Computed properties of PtPdSn8 (C222)

The starting structure is that of PtSn4 (Ccce), with 1/2 of the Pt replaced by Pd in one ordered arrangement.

Structure relaxed by PBEsol in the program GPAW. Relaxed separately: the machine-learned potential PET-OMat-S and PBE (VASP).

Computing times, on virtual CPUs of a shared server
Method | k-points | One run
PBEsol (GPAW) | 6×6×5 | 4.3 min on 8 CPUs
PBE (VASP) | 6×6×5 | not given
SCAN (VASP) | 6×6×5 | not given
PET-OMat-S | n/a | under 1 s on 1 CPU
One run is the wall time to compute the 10-atom cell from scratch, at fixed geometry with those k-points, plus any analysis of its bands, orbitals and charges, which differs between methods.

The density of states is a broadened average over interpolated bands, and can be 20% or more from the value at the Fermi level itself. The k-mesh alone can make changes of about 3% in the density of states, so its trend here is hardly resolved.

The crystal is orthorhombic (C222). Its primitive cell in JSON:
{"lattice_angstrom": [[3.2093, 0.0, 5.6974], [3.2093, 0.0, -5.6974], [0.0, 6.3965, 0.0]], "species": ["Pd", "Sn", "Sn", "Sn", "Sn", "Sn", "Sn", "Sn", "Sn", "Pt"], "fractional": [[0.0, 0.0, 0.5], [0.9601, 0.707, 0.1684], [0.0399, 0.293, 0.1684], [0.2069, 0.4593, 0.6676], [0.7931, 0.5407, 0.6676], [0.4593, 0.2069, 0.3324], [0.5407, 0.7931, 0.3324], [0.293, 0.0399, 0.8316], [0.707, 0.9601, 0.8316], [0.5, 0.5, 0.0]]}

At 0 K, PET-OMat-S finds no imaginary vibration in a supercell of 80 atoms.

Property | PBEsol | PET-OMat-S | PBE
Formation energy (eV/atom) | −0.310 | −0.262 | −0.264
Volume per atom (Å³) | 23.39 | 24.88 | 24.74
Bulk modulus (GPa) | n/a | 50 | n/a
Density of states at E_F (states/eV per atom) | 0.35 | n/a | 0.35

It has no band gap in PBEsol.